Tetragonal Cs2Sr2PAs from first principles

The starting structure is a calculated one from the Open Quantum Materials Database.

How was it computed?
r2SCAN: meta-GGA DFT (VASP), gave the structure
HSE06: hybrid DFT (VASP), at the r2SCAN geometry

Computing times, on virtual CPUs of a shared AMD EPYC server
Method | k-points | One run
r2SCAN (VASP) | 5×5×3 | not given
MS2 (GPAW) | 5×5×3 | 3.3 min on 2 CPUs
mTASK (VASP) | 5×5×3 | not given
sX-LDA (VASP) | 3×3×2 | not given
HSE06 (VASP) | 3×3×2 | not given
One run is the wall time to compute the 6-atom cell from scratch, at fixed geometry with those k-points, plus any analysis of its bands, orbitals and charges, which differs between methods.

The formation energy's elemental references include orthorhombic P. For the thermal conductivity, force constants were fitted to randomly displaced supercells, with k-meshes of their own, for the phonons' Boltzmann equation with three-phonon, four-phonon and isotope scattering. The crystal is perfect, ordered and at its 0 K volume, and conduction and scattering by electrons are left out. With r2SCAN or PBEsol, half of about 90 measured crystals came within a fifth and nine in ten within a factor of 2, not counting the softest and most anharmonic, for which no value is given. Heat that tunnels between modes is added, by Wigner's formula. Where no program gave Born charges under r2SCAN, PBEsol's were used, which in eleven tests changed a value by up to 4%. Where vibrations are sensitive to thermal motion, as here, PBEsol has typically come out a sixth too low. A random alloy can conduct several times less than an ordered one, and tens of times less if its masses differ widely. A learned potential lacks long-range dipole forces, and is typically 10 to 25% from DFT.

Where are the atoms?
data_Cs2Sr2PAs
_symmetry_space_group_name_H-M 'P4mm'
_symmetry_Int_Tables_number 99
_cell_length_a 5.425
_cell_length_b 5.425
_cell_length_c 8.229
_cell_angle_alpha 90
_cell_angle_beta 90
_cell_angle_gamma 90
loop_
_atom_site_label
_atom_site_fract_x
_atom_site_fract_y
_atom_site_fract_z
P1 0.5 0.5 0.8014
As1 0 0 0.4375
Sr1 0 0.5 0.6267
Cs1 0 0 0.0016
Cs2 0.5 0.5 0.2403

What does the calculation predict?
Property | r2SCAN | HSE06
Band gap (eV) | 1.55 | 1.74
Formation energy (eV/atom) | −0.959 | n/a
Volume per atom (Å³) | 40.37 | n/a
Mean lattice thermal conductivity at 300 K (W/(m K)) | 1.030 | n/a

In r2SCAN the gap is indirect; the valence edge is mainly As p; the conduction edge is mainly Cs s, As s and P s. mTASK in the program VASP disagrees on the band gap, giving 3.58 eV. PBEsol+D3(BJ) in the program GPAW disagrees on the volume per atom, giving 36.49 Å³.

What is known of its stability?
At 0 K, r2SCAN finds no imaginary vibration at the zone centre.